Relaxed structures: WSe2

In a sheet of WSe2, one W atom in 12 was replaced by In, Sb or Ta. All runs used one cell of 36 atoms, in which the atoms and the in-plane lattice relaxed.

A sheet of WSe2, relaxed in r2SCAN (our DFT code):
36
Lattice="0 11.4814 0 -9.9432 -5.7407 0 0 0 16.3892" pbc="T T F"
Se -8.286 -2.87 6.534
Se -4.972 -2.87 6.534
Se -6.629 0 6.534
Se -3.314 0 6.534
Se 0 0 6.534
Se -8.286 2.87 6.534
Se -4.972 2.87 6.534
Se -1.657 2.87 6.534
Se -6.629 5.741 6.534
Se -3.314 5.741 6.534
Se 0 5.741 6.534
Se -1.657 8.611 6.534
W -6.629 -3.827 8.195
W -8.286 -0.957 8.195
W -4.972 -0.957 8.195
W -1.657 -0.957 8.195
W -6.629 1.914 8.195
W -3.314 1.914 8.195
W 0 1.914 8.195
W -8.286 4.784 8.195
W -4.972 4.784 8.195
W -1.657 4.784 8.195
W -3.314 7.654 8.195
W 0 7.654 8.195
Se -8.286 -2.87 9.856
Se -4.972 -2.87 9.856
Se -6.629 0 9.856
Se -3.314 0 9.856
Se 0 0 9.856
Se -8.286 2.87 9.856
Se -4.972 2.87 9.856
Se -1.657 2.87 9.856
Se -6.629 5.741 9.856
Se -3.314 5.741 9.856
Se 0 5.741 9.856
Se -1.657 8.611 9.856

A sheet of WSe2, relaxed in HISS (our DFT code):
36
Lattice="0 11.3432 0 -9.8235 -5.6716 0 0 0 16.3892" pbc="T T F"
Se -8.186 -2.836 6.543
Se -4.912 -2.836 6.543
Se -6.549 0 6.543
Se -3.275 0 6.543
Se 0 0 6.543
Se -8.186 2.836 6.543
Se -4.912 2.836 6.543
Se -1.637 2.836 6.543
Se -6.549 5.672 6.543
Se -3.275 5.672 6.543
Se 0 5.672 6.543
Se -1.637 8.507 6.543
W -6.549 -3.781 8.195
W -8.186 -0.945 8.195
W -4.912 -0.945 8.195
W -1.637 -0.945 8.195
W -6.549 1.891 8.195
W -3.275 1.891 8.195
W 0 1.891 8.195
W -8.186 4.726 8.195
W -4.912 4.726 8.195
W -1.637 4.726 8.195
W -3.275 7.562 8.195
W 0 7.562 8.195
Se -8.186 -2.836 9.847
Se -4.912 -2.836 9.847
Se -6.549 0 9.847
Se -3.275 0 9.847
Se 0 0 9.847
Se -8.186 2.836 9.847
Se -4.912 2.836 9.847
Se -1.637 2.836 9.847
Se -6.549 5.672 9.847
Se -3.275 5.672 9.847
Se 0 5.672 9.847
Se -1.637 8.507 9.847

A sheet of WSe2, relaxed in HSE06 (VASP):
36
Lattice="0 11.371 0 -9.8476 -5.6855 0 0 0 16.3892" pbc="T T F"
Se -8.206 -2.843 6.534
Se -4.924 -2.843 6.534
Se -6.565 0 6.534
Se -3.283 0 6.534
Se 0 0 6.534
Se -8.206 2.843 6.534
Se -4.924 2.843 6.534
Se -1.641 2.843 6.534
Se -6.565 5.685 6.534
Se -3.283 5.685 6.534
Se 0 5.685 6.534
Se -1.641 8.528 6.534
W -6.565 -3.79 8.195
W -8.206 -0.948 8.195
W -4.924 -0.948 8.195
W -1.641 -0.948 8.195
W -6.565 1.895 8.195
W -3.283 1.895 8.195
W 0 1.895 8.195
W -8.206 4.738 8.195
W -4.924 4.738 8.195
W -1.641 4.738 8.195
W -3.283 7.581 8.195
W 0 7.581 8.195
Se -8.206 -2.843 9.856
Se -4.924 -2.843 9.856
Se -6.565 0 9.856
Se -3.283 0 9.856
Se 0 0 9.856
Se -8.206 2.843 9.856
Se -4.924 2.843 9.856
Se -1.641 2.843 9.856
Se -6.565 5.685 9.856
Se -3.283 5.685 9.856
Se 0 5.685 9.856
Se -1.641 8.528 9.856

In substituting for W in a sheet of WSe2, 1 in 12, spin-polarized, relaxed in r2SCAN (our DFT code):
36
Lattice="0 11.6659 0 -10.1029 -5.8329 0 0 0 16.3892" pbc="T T F"
Se -4.98 -2.872 6.519
Se -8.253 -2.82 6.528
Se -6.661 0.039 6.519
Se -8.422 2.833 6.519
Se -5.123 2.961 6.519
Se -1.85 3.013 6.528
Se -3.441 5.872 6.519
Se -1.681 8.666 6.519
Se 0 11.474 6.528
Se -3.323 0.026 6.577
Se 0 5.781 6.577
Se -6.78 5.859 6.577
W -5.019 -0.953 8.195
W -8.294 -0.882 8.195
W -6.735 1.944 8.195
In 0 1.944 8.195
W -3.508 2.007 8.195
W -8.404 4.708 8.195
W -5.084 4.879 8.195
W -1.809 4.951 8.195
W 0 7.74 8.195
W -6.595 7.84 8.195
W -3.368 7.777 8.195
W -1.699 10.541 8.195
Se -3.323 0.026 9.813
Se 0 5.781 9.813
Se -6.78 5.859 9.813
Se -4.98 -2.872 9.871
Se -8.253 -2.82 9.862
Se -6.661 0.039 9.871
Se -8.422 2.833 9.871
Se -5.123 2.961 9.871
Se -1.85 3.013 9.862
Se -3.441 5.872 9.871
Se -1.681 8.666 9.871
Se 0 11.474 9.862

In substituting for W in a sheet of WSe2, 1 in 12, spin-polarized, relaxed in PBEsol (our DFT code) (doubtful):
36
Lattice="0 11.5086 0 -9.9668 -5.7543 0 0 0 16.3892" pbc="T T F"
Se -8.128 -2.774 6.525
Se -4.911 -2.834 6.511
Se -6.571 0.041 6.511
Se -8.307 2.793 6.511
Se -5.056 2.92 6.511
Se -1.839 2.98 6.525
Se -3.396 5.796 6.511
Se -1.66 8.547 6.511
Se 0 11.303 6.525
Se -3.276 0.027 6.559
Se 0 5.701 6.559
Se -6.691 5.781 6.559
W -8.193 -0.859 8.195
W -4.948 -0.939 8.195
W -6.645 1.918 8.195
In 0 1.918 8.195
W -3.465 1.966 8.195
W -8.276 4.648 8.195
W -5.019 4.816 8.195
W -1.774 4.895 8.195
W 0 7.632 8.195
W -6.502 7.72 8.195
W -3.322 7.672 8.195
W -1.691 10.402 8.195
Se -3.276 0.027 9.831
Se 0 5.701 9.831
Se -6.691 5.781 9.831
Se -8.128 -2.774 9.865
Se -4.911 -2.834 9.879
Se -6.571 0.041 9.879
Se -8.307 2.793 9.879
Se -5.056 2.92 9.879
Se -1.839 2.98 9.865
Se -3.396 5.796 9.879
Se -1.66 8.547 9.879
Se 0 11.303 9.865

Sb substituting for W in a sheet of WSe2, 1 in 12, relaxed in r2SCAN (our DFT code):
36
Lattice="0 11.7153 0 -10.1457 -5.8576 0 0 0 16.3892" pbc="T T F"
Se -4.993 -2.88 6.53
Se -6.682 0.045 6.53
Se -8.457 2.835 6.53
Se -5.153 2.977 6.53
Se -3.464 5.903 6.53
Se -1.689 8.693 6.53
Se -8.269 -2.822 6.559
Se -3.34 0.024 6.572
Se -1.876 3.036 6.559
Se 0 5.81 6.572
Se -6.805 5.882 6.572
Se 0 11.501 6.559
W -8.338 -0.883 8.195
W -5.024 -0.948 8.195
W -6.764 1.953 8.195
W -3.521 2.007 8.195
Sb 0 1.953 8.195
W -8.433 4.734 8.195
W -5.121 4.909 8.195
W -1.808 4.974 8.195
W -3.382 7.81 8.195
W 0 7.754 8.195
W -6.625 7.865 8.195
W -1.713 10.592 8.195
Se -8.269 -2.822 9.831
Se -3.34 0.024 9.818
Se -1.876 3.036 9.831
Se 0 5.81 9.818
Se -6.805 5.882 9.818
Se 0 11.501 9.831
Se -4.993 -2.88 9.86
Se -6.682 0.045 9.86
Se -8.457 2.835 9.86
Se -5.153 2.977 9.86
Se -3.464 5.903 9.86
Se -1.689 8.693 9.86

Sb substituting for W in a sheet of WSe2, 1 in 12, relaxed in PBEsol (our DFT code):
36
Lattice="0 11.5624 0 -10.0133 -5.7812 0 0 0 16.3892" pbc="T T F"
Se -4.928 -2.844 6.518
Se -6.596 0.045 6.518
Se -8.346 2.799 6.518
Se -5.085 2.937 6.518
Se -3.418 5.826 6.518
Se -1.668 8.58 6.518
Se -8.158 -2.783 6.553
Se -3.3 0.022 6.562
Se -1.855 2.998 6.553
Se 0 5.738 6.562
Se -6.713 5.803 6.562
Se 0 11.348 6.553
W -8.234 -0.868 8.195
W -4.963 -0.938 8.195
W -6.676 1.927 8.195
Sb 0 1.927 8.195
W -3.476 1.975 8.195
W -8.317 4.674 8.195
W -5.05 4.843 8.195
W -1.78 4.914 8.195
W -3.338 7.708 8.195
W 0 7.658 8.195
W -6.537 7.756 8.195
W -1.697 10.455 8.195
Se -8.158 -2.783 9.837
Se -3.3 0.022 9.828
Se -1.855 2.998 9.837
Se 0 5.738 9.828
Se -6.713 5.803 9.828
Se 0 11.348 9.837
Se -4.928 -2.844 9.872
Se -6.596 0.045 9.872
Se -8.346 2.799 9.872
Se -5.085 2.937 9.872
Se -3.418 5.826 9.872
Se -1.668 8.58 9.872

Ta substituting for W in a sheet of WSe2, 1 in 12, relaxed in r2SCAN (our DFT code):
36
Lattice="0 11.5113 0 -9.9691 -5.7557 0 0 0 16.3892" pbc="T T F"
Se -8.279 -2.862 6.519
Se -6.64 0.005 6.533
Se -3.321 0.001 6.537
Se -8.306 2.87 6.533
Se -4.992 2.881 6.533
Se -1.69 2.894 6.519
Se -6.648 5.757 6.537
Se -3.329 5.761 6.533
Se 0 5.754 6.537
Se -4.977 8.636 6.533
Se -1.663 8.626 6.533
Se 0 11.479 6.519
W -4.982 -0.958 8.195
W -8.297 -0.945 8.195
W -6.646 1.919 8.195
W -3.34 1.921 8.195
Ta 0 1.919 8.195
W -8.301 4.78 8.195
W -4.988 4.798 8.195
W -1.672 4.81 8.195
W -6.629 7.676 8.195
W -3.323 7.674 8.195
W 0 7.671 8.195
W -1.668 10.536 8.195
Se -8.279 -2.862 9.871
Se -6.64 0.005 9.857
Se -3.321 0.001 9.853
Se -8.306 2.87 9.857
Se -4.992 2.881 9.857
Se -1.69 2.894 9.871
Se -6.648 5.757 9.853
Se -3.329 5.761 9.857
Se 0 5.754 9.853
Se -4.977 8.636 9.857
Se -1.663 8.626 9.857
Se 0 11.479 9.871

Ta substituting for W in a sheet of WSe2, 1 in 12, relaxed in PBEsol (our DFT code):
36
Lattice="0 11.3586 0 -9.8369 -5.6793 0 0 0 16.3892" pbc="T T F"
Se -8.169 -2.823 6.508
Se -4.911 -2.836 6.521
Se -6.551 0.005 6.521
Se -3.276 0.002 6.526
Se -8.197 2.832 6.521
Se -4.926 2.843 6.521
Se -1.668 2.856 6.508
Se -6.561 5.681 6.526
Se -3.286 5.684 6.521
Se 0 5.676 6.526
Se -1.64 8.511 6.521
Se 0 11.326 6.508
W -8.186 -0.934 8.195
W -4.915 -0.945 8.195
W -6.558 1.893 8.195
W -3.295 1.897 8.195
Ta 0 1.893 8.195
W -8.193 4.717 8.195
W -4.922 4.735 8.195
W -1.651 4.745 8.195
W -6.542 7.577 8.195
W -3.279 7.572 8.195
W 0 7.568 8.195
W -1.644 10.396 8.195
Se -8.169 -2.823 9.882
Se -4.911 -2.836 9.869
Se -6.551 0.005 9.869
Se -3.276 0.002 9.864
Se -8.197 2.832 9.869
Se -4.926 2.843 9.869
Se -1.668 2.856 9.882
Se -6.561 5.681 9.864
Se -3.286 5.684 9.869
Se 0 5.676 9.864
Se -1.64 8.511 9.869
Se 0 11.326 9.882

Ta substituting for W in a sheet of WSe2, 1 in 12, relaxed in HSE06 (VASP):
36
Lattice="0 11.404 0 -9.8762 -5.702 0 0 0 16.3892" pbc="T T F"
Se -8.201 -2.834 6.52
Se -6.578 0.005 6.534
Se -3.291 0.001 6.538
Se -8.229 2.843 6.534
Se -4.945 2.854 6.534
Se -1.675 2.868 6.52
Se -6.586 5.703 6.538
Se -3.298 5.707 6.534
Se 0 5.7 6.538
Se -1.647 8.545 6.534
Se -4.931 8.556 6.534
Se 0 11.37 6.52
W -8.22 -0.935 8.195
W -4.935 -0.949 8.195
W -6.584 1.901 8.195
W -3.31 1.902 8.195
Ta 0 1.901 8.195
W -8.222 4.736 8.195
W -4.941 4.753 8.195
W -1.656 4.767 8.195
W -6.566 7.604 8.195
W -3.292 7.603 8.195
W 0 7.599 8.195
W -1.654 10.438 8.195
Se -8.201 -2.834 9.87
Se -6.578 0.005 9.856
Se -3.291 0.001 9.852
Se -8.229 2.843 9.856
Se -4.945 2.854 9.856
Se -1.675 2.868 9.87
Se -6.586 5.703 9.852
Se -3.298 5.707 9.856
Se 0 5.7 9.852
Se -1.647 8.545 9.856
Se -4.931 8.556 9.856
Se 0 11.37 9.87
